Relaxed structures: Ti2ZrMoTe8

One point defect at a time was put into a sheet of Ti2ZrMoTe8: Ti vacancy; Te vacancy (next to 2 Ti and 1 Zr). The perfect cell has 24 atoms. Its lattice was held, and the atoms relaxed.

A sheet of Ti2ZrMoTe8, spin-polarized, relaxed in r2SCAN:
24
Lattice="7.6407 6.6439 0 -7.6407 6.6439 0 0 0 16.5743" pbc="T T F"
Te -1.853 2.166 6.532
Te 1.853 2.166 6.532
Te -1.853 8.81 6.532
Te 1.853 8.81 6.532
Te 0 5.541 6.577
Te -3.82 5.611 6.553
Te 3.82 5.611 6.553
Te 0 12.185 6.577
Zr -3.82 3.322 8.287
Mo 0 3.322 8.287
Zr 3.82 3.322 8.287
Ti -5.77 6.644 8.287
Ti -1.87 6.644 8.287
Ti 1.87 6.644 8.287
Ti 5.77 6.644 8.287
Mo 0 9.966 8.287
Te 0 1.103 9.998
Te -1.853 4.478 10.042
Te 1.853 4.478 10.042
Te -3.82 7.677 10.021
Te 0 7.747 9.998
Te 3.82 7.677 10.021
Te -1.853 11.122 10.042
Te 1.853 11.122 10.042

A sheet of Ti2ZrMoTe8, spin-polarized, relaxed in PBEsol:
24
Lattice="7.3512 6.2793 0 -7.3512 6.2793 0 0 0 16.5743" pbc="T T F"
Te -1.77 2.063 6.478
Te 1.77 2.063 6.478
Te 0 5.228 6.5
Te -3.676 5.328 6.495
Te 3.676 5.328 6.495
Te -1.77 8.343 6.478
Te 1.77 8.343 6.478
Te 0 11.507 6.5
Zr -3.676 3.14 8.287
Mo 0 3.14 8.287
Zr 3.676 3.14 8.287
Ti -5.585 6.279 8.287
Ti -1.766 6.279 8.287
Ti 1.766 6.279 8.287
Ti 5.585 6.279 8.287
Mo 0 9.419 8.287
Te 0 1.052 10.074
Te -1.77 4.216 10.096
Te 1.77 4.216 10.096
Te -3.676 7.231 10.079
Te 3.676 7.231 10.079
Te 0 7.331 10.074
Te -1.77 10.495 10.096
Te 1.77 10.495 10.096

A neutral Ti vacancy in a sheet of Ti2ZrMoTe8, 24-atom cell, spin-polarized, not the ground state, relaxed in r2SCAN:
23
Lattice="7.6407 6.6439 0 -7.6407 6.6439 0 0 0 16.5743" pbc="T T F"
Te -1.822 2.158 6.54
Te -3.863 5.575 6.535
Te 1.848 8.798 6.507
Te -1.84 8.933 6.509
Te 1.845 2.202 6.556
Te 3.824 5.617 6.566
Te 0.028 12.205 6.579
Te -0.048 5.529 6.671
Zr -3.809 3.356 8.265
Mo -0.041 3.396 8.324
Ti -5.659 6.644 8.287
Ti 1.814 6.644 8.287
Ti 5.811 6.644 8.287
Zr -3.809 9.932 8.309
Mo -0.041 9.892 8.251
Te -0.048 7.759 9.903
Te 0.028 1.082 9.995
Te -3.863 7.713 10.04
Te 3.824 7.671 10.008
Te -1.822 11.13 10.035
Te 1.845 11.086 10.019
Te -1.84 4.355 10.065
Te 1.848 4.49 10.067

A neutral Ti vacancy in a sheet of Ti2ZrMoTe8, 24-atom cell, spin-polarized, not the ground state, relaxed in PBEsol:
23
Lattice="7.3512 6.2793 0 -7.3512 6.2793 0 0 0 16.5743" pbc="T T F"
Te -3.896 5.263 6.416
Te -1.766 2.117 6.517
Te 1.751 2.069 6.488
Te 0.115 5.283 6.483
Te 3.713 5.279 6.462
Te 1.821 8.352 6.478
Te -1.729 8.002 6.617
Te -0.063 11.44 6.558
Zr -3.623 3.249 8.314
Mo -0.01 3.36 8.277
Ti -5.632 6.279 8.287
Ti 1.898 6.279 8.287
Ti 5.539 6.279 8.287
Mo -0.01 9.199 8.298
Zr -3.623 9.31 8.261
Te -0.063 1.119 10.016
Te -1.729 4.557 9.958
Te 1.821 4.207 10.096
Te 0.115 7.275 10.091
Te 3.713 7.279 10.112
Te -1.766 10.441 10.057
Te 1.751 10.49 10.086
Te -3.896 7.296 10.158

A neutral Te vacancy (next to 2 Ti and 1 Zr) in a sheet of Ti2ZrMoTe8, 24-atom cell, spin-polarized, not the ground state, relaxed in r2SCAN:
23
Lattice="7.6407 6.6439 0 -7.6407 6.6439 0 0 0 16.5743" pbc="T T F"
Te -1.901 2.184 6.53
Te 0.173 5.424 6.5
Te 3.82 5.773 6.468
Te 1.901 8.828 6.53
Te -0.173 12.068 6.5
Te -3.82 5.665 6.63
Te 1.875 2.075 6.674
Te -1.875 8.719 6.674
Zr 3.82 3.625 8.118
Ti -6.072 6.429 8.118
Ti -1.568 6.429 8.118
Mo -0.076 3.279 8.312
Zr -3.82 3.423 8.339
Mo 0.076 9.923 8.312
Ti 1.928 6.791 8.351
Ti 5.713 6.791 8.351
Te 0.049 1.058 10.01
Te 1.9 4.421 9.998
Te -0.049 7.701 10.01
Te -1.9 11.065 9.998
Te -1.85 4.541 10.091
Te 3.82 7.748 10.095
Te 1.85 11.185 10.091

A neutral Te vacancy (next to 2 Ti and 1 Zr) in a sheet of Ti2ZrMoTe8, 24-atom cell, spin-polarized, not the ground state, relaxed in PBEsol:
23
Lattice="7.3512 6.2793 0 -7.3512 6.2793 0 0 0 16.5743" pbc="T T F"
Te 1.857 1.984 6.408
Te 3.676 5.475 6.442
Te -1.857 8.264 6.408
Te 0.187 5.111 6.451
Te -0.187 11.391 6.451
Te -1.71 2.135 6.578
Te -3.676 5.384 6.586
Te 1.71 8.414 6.578
Zr 3.676 3.357 8.126
Ti -5.846 6.129 8.129
Ti -1.505 6.129 8.129
Mo 0.369 3.04 8.331
Ti 1.804 6.374 8.329
Ti 5.547 6.374 8.329
Mo -0.369 9.319 8.331
Zr -3.676 3.198 8.369
Te 0.06 1.008 10.116
Te -1.62 4.25 10.054
Te -0.06 7.287 10.116
Te 1.62 10.529 10.054
Te 1.923 4.209 10.165
Te 3.676 7.326 10.175
Te -1.923 10.488 10.165
